Relaxed structures: BeHgZn2S4

In BeHgZn2S4, every Hg atom was replaced by Cd or Pb. Each began in the structure of BeHgZn2S4, and the atoms and the lattice relaxed within its symmetry.

BeHgZn2S4 (I-42m), relaxed in HSE06 (our DFT code):
{"group": "I-42m", "cell": {"a": 5.445, "c": 10.543}, "sites": [["Be", "2a", 0, 0, 0], ["Hg", "2b", 0, 0, 0.5], ["S", "8i", 0.2167, 0.2167, 0.8763], ["Zn", "4d", 0, 0.5, 0.25]]}

BeHgZn2S4 (I-42m), relaxed in LDA (VASP):
{"group": "I-42m", "cell": {"a": 5.347, "c": 10.368}, "sites": [["Be", "2a", 0, 0, 0], ["Hg", "2b", 0, 0, 0.5], ["S", "8i", 0.2162, 0.2162, 0.8748], ["Zn", "4d", 0, 0.5, 0.25]]}

BeHgZn2S4 (I-42m), relaxed in B3LYP+SOC (our DFT code):
{"group": "I-42m", "cell": {"a": 5.514, "c": 10.689}, "sites": [["Be", "2a", 0, 0, 0], ["Hg", "2b", 0, 0, 0.5], ["S", "8i", 0.2162, 0.2162, 0.8764], ["Zn", "4d", 0, 0.5, 0.25]]}

BeCdZn2S4 (I-42m), relaxed in LDA (VASP):
{"group": "I-42m", "cell": {"a": 5.34, "c": 10.344}, "sites": [["Be", "2a", 0, 0, 0], ["Cd", "2b", 0, 0, 0.5], ["S", "8i", 0.2185, 0.2185, 0.8758], ["Zn", "4d", 0, 0.5, 0.25]]}

BeCdZn2S4 (I-42m), relaxed in B3LYP+SOC (our DFT code):
{"group": "I-42m", "cell": {"a": 5.508, "c": 10.668}, "sites": [["Be", "2a", 0, 0, 0], ["Cd", "2b", 0, 0, 0.5], ["S", "8i", 0.2181, 0.2181, 0.8771], ["Zn", "4d", 0, 0.5, 0.25]]}

BePbZn2S4 (I-42m), relaxed in PBEsol (our DFT code):
{"group": "I-42m", "cell": {"a": 5.769, "c": 9.774}, "sites": [["Be", "2a", 0, 0, 0], ["Pb", "2b", 0, 0, 0.5], ["S", "8i", 0.1991, 0.1991, 0.8643], ["Zn", "4d", 0, 0.5, 0.25]]}

BePbZn2S4 (I-42m), relaxed in r2SCAN (our DFT code):
{"group": "I-42m", "cell": {"a": 5.814, "c": 9.846}, "sites": [["Be", "2a", 0, 0, 0], ["Pb", "2b", 0, 0, 0.5], ["S", "8i", 0.1994, 0.1994, 0.8645], ["Zn", "4d", 0, 0.5, 0.25]]}

BePbZn2S4 (I-42m), relaxed in LDA (VASP):
{"group": "I-42m", "cell": {"a": 5.766, "c": 9.481}, "sites": [["Be", "2a", 0, 0, 0], ["Pb", "2b", 0, 0, 0.5], ["S", "8i", 0.1983, 0.1983, 0.863], ["Zn", "4d", 0, 0.5, 0.25]]}

BePbZn2S4 (I-42m), relaxed in B3LYP+SOC (our DFT code):
{"group": "I-42m", "cell": {"a": 5.825, "c": 10.363}, "sites": [["Be", "2a", 0, 0, 0], ["Pb", "2b", 0, 0, 0.5], ["S", "8i", 0.1999, 0.1999, 0.8675], ["Zn", "4d", 0, 0.5, 0.25]]}

BePbZn2S4 (I-42m), held on the lattice of BeHgZn2S4, relaxed in HSE06 (our DFT code):
{"group": "I-42m", "cell": {"a": 5.445, "c": 10.543}, "sites": [["Be", "2a", 0, 0, 0], ["Pb", "2b", 0, 0, 0.5], ["S", "8i", 0.1985, 0.1985, 0.8669], ["Zn", "4d", 0, 0.5, 0.25]]}

BePbZn2S4 (I-42m), held on the lattice of BeHgZn2S4, relaxed in PBEsol (our DFT code):
{"group": "I-42m", "cell": {"a": 5.392, "c": 10.451}, "sites": [["Be", "2a", 0, 0, 0], ["Pb", "2b", 0, 0, 0.5], ["S", "8i", 0.1979, 0.1979, 0.8656], ["Zn", "4d", 0, 0.5, 0.25]]}

BePbZn2S4 (I-42m), held on the lattice of BeHgZn2S4, relaxed in r2SCAN (our DFT code):
{"group": "I-42m", "cell": {"a": 5.439, "c": 10.493}, "sites": [["Be", "2a", 0, 0, 0], ["Pb", "2b", 0, 0, 0.5], ["S", "8i", 0.1986, 0.1986, 0.8658], ["Zn", "4d", 0, 0.5, 0.25]]}

BePbZn2S4 (I-42m), held on the lattice of BeHgZn2S4, relaxed in LDA (VASP):
{"group": "I-42m", "cell": {"a": 5.347, "c": 10.368}, "sites": [["Be", "2a", 0, 0, 0], ["Pb", "2b", 0, 0, 0.5], ["S", "8i", 0.1969, 0.1969, 0.8649], ["Zn", "4d", 0, 0.5, 0.25]]}

BePbZn2S4 (I-42m), held on the lattice of BeHgZn2S4, relaxed in B3LYP+SOC (our DFT code):
{"group": "I-42m", "cell": {"a": 5.514, "c": 10.69}, "sites": [["Be", "2a", 0, 0, 0], ["Pb", "2b", 0, 0, 0.5], ["S", "8i", 0.1989, 0.1989, 0.8677], ["Zn", "4d", 0, 0.5, 0.25]]}
